YHBrI (P63mc)

The starting structure is a calculated one from the Open Quantum Materials Database.

How was it computed?
VASP relaxed the cell in HSE06+D3, with PBE PAW potentials (H, Br, Y_sv, I_GW), a 520 eV cutoff, Gaussian smearing of 0.02 eV, 25% exact exchange screened at 0.2 1/Å, and energies, forces and stresses corrected to twice the k-points along each axis by r2SCAN's change. That geometry also served for G0W0@HSE06 (VASP).

Computing times, on virtual CPUs of a shared AMD EPYC server
Method | k-points | One run
HSE06+D3 (VASP) | 4×4×1 | not given
r2SCAN+D3(BJ) (our DFT code) | 8×8×2 | 31 s on 1 CPU
r2SCAN+rVV10 (our DFT code) | 8×8×2 | 18 s on 1 CPU
SCAN+rVV10 (VASP) | 8×8×2 | not given
DD-PBE0 (VASP) | 5×5×1 | not given
G0W0@HSE06 (VASP) | 4×4×1 | not given
evGW@r2SCAN (VASP) | 4×4×1 | not given
G0W0+BSE (VASP) | 8×8×2 | not given
One run is the wall time to compute the 8-atom cell from scratch, at fixed geometry with those k-points, plus any analysis of its bands, orbitals and charges, which differs between methods. One run of DD-PBE0 (VASP) leaves out the run for its permittivity. Semilocal runs correct the energies, forces and stresses of HSE06+D3 (VASP) for a coarse k-mesh, and a single run's time leaves them out. The time of a method with +BSE in its name includes its semilocal bands and screening, but not the run whose gap it borrows.

The G0W0@HSE06 k-mesh misses a band edge, which was reached by a step of 0.17 eV along the r2SCAN+D3(BJ) bands. Spin-orbit coupling is left out of the properties listed below, though the crystal holds I. HSE06+D3 (VASP): In tests on layered crystals, this functional mostly had a layer's own lattice within 1%, but put the layers 2 to 3% too far apart. The HSE06+D3 k-mesh is coarse, which can put its gap about 0.05 eV off.

Where are the atoms?
data_YHBrI
_symmetry_space_group_name_H-M 'P63mc'
_symmetry_Int_Tables_number 186
_cell_length_a 3.898
_cell_length_b 3.898
_cell_length_c 15.09
_cell_angle_alpha 90
_cell_angle_beta 90
_cell_angle_gamma 120
loop_
_atom_site_label
_atom_site_fract_x
_atom_site_fract_y
_atom_site_fract_z
H1 0.3333 0.6667 0.0022
Br1 0.3333 0.6667 0.3765
Y1 0 0 0.5
I1 0.6667 0.3333 0.1411

What is known of its stability?
At 0 K, HSE06+D3 finds no imaginary vibration at the zone centre.

What does the calculation predict?
Property | Method and value
Band gap (eV) | HSE06+D3 gives 4.09, G0W0@HSE06 gives 5.18
Volume per atom (Å³) | HSE06+D3 gives 24.83

In HSE06+D3 the gap is indirect. evGW@r2SCAN tends to overestimate gaps. The self-consistent evGW@r2SCAN in the program VASP gives a band gap of 5.53 eV. Local-orbital LDA in the program SIESTA disagrees on the volume per atom, giving 22.58 Å³. Excitons were added by the Bethe-Salpeter equation (G0W0+BSE, in VASP), on PBEsol bands moved rigidly to the gap of G0W0@HSE06. In tests, such excitons' binding energies lay up to 35% above those of published calculations. The ions are held still. In a polar crystal their screening weakens the real binding, at times severalfold if it is well under 1 eV. The equation's k-mesh and limited bands can put its refractive index 5% off, or 10% near the absorption edge. Too narrow a borrowed gap puts the excitons too low by as much, and an index too high. In G0W0+BSE, the lowest direct exciton's binding energy is 0.42 eV and the mean refractive index at 589 nm is 2.25. The binding energy counts from the smallest direct gap, and that exciton is dark or weak.